Relaxed structures: PdAuSn8

Films of PdAuSn8 with (010) faces were cut to different thicknesses. Each has the bulk's composition, and bare surfaces. Indices refer to the conventional cell of the ordered crystal (C222). The in-plane lattice was held at the bulk's, and all atoms relaxed.

The (010) surface of PdAuSn8 (C222), 11.6 Å film, relaxed in PBEsol (GPAW):
20
Lattice="6.4233 0 0 0 6.4897 0 0 0 21.7817" pbc="T T F"
Sn 1.034 1.129 6.615
Sn 4.3 2.18 6.603
Sn 2.123 4.309 6.603
Sn 5.389 5.36 6.615
Pd 0 3.245 8.129
Au 3.212 0 8.168
Sn 5.434 1.086 9.465
Sn 2.139 2.24 9.492
Sn 4.284 4.249 9.492
Sn 0.99 5.404 9.465
Sn 2.139 1.004 12.289
Sn 5.434 2.159 12.316
Sn 0.99 4.331 12.316
Sn 4.284 5.485 12.289
Au 3.212 3.245 13.614
Pd 0 0 13.653
Sn 4.3 1.065 15.179
Sn 1.034 2.116 15.167
Sn 5.389 4.374 15.167
Sn 2.123 5.425 15.179

The (010) surface of PdAuSn8 (C222), 17.4 Å film, relaxed in PBEsol (GPAW):
30
Lattice="6.4233 0 0 0 6.4897 0 0 0 27.5713" pbc="T T F"
Sn 4.294 2.2 6.648
Sn 2.129 4.29 6.648
Sn 1.018 1.117 6.66
Sn 5.405 5.372 6.66
Au 3.212 0 8.181
Pd 0 3.245 8.153
Sn 5.427 1.08 9.493
Sn 2.136 2.245 9.514
Sn 4.287 4.244 9.514
Sn 0.996 5.409 9.493
Sn 2.123 1.027 12.31
Sn 5.406 2.142 12.341
Sn 1.017 4.348 12.341
Sn 4.3 5.463 12.31
Pd 0 0 13.786
Au 3.212 3.245 13.786
Sn 1.017 2.142 15.23
Sn 5.406 4.348 15.23
Sn 4.3 1.027 15.261
Sn 2.123 5.463 15.261
Sn 0.996 1.08 18.078
Sn 4.287 2.245 18.057
Sn 2.136 4.244 18.057
Sn 5.427 5.409 18.078
Au 3.212 0 19.39
Pd 0 3.245 19.418
Sn 5.405 1.117 20.911
Sn 2.129 2.2 20.924
Sn 4.294 4.29 20.924
Sn 1.018 5.372 20.911
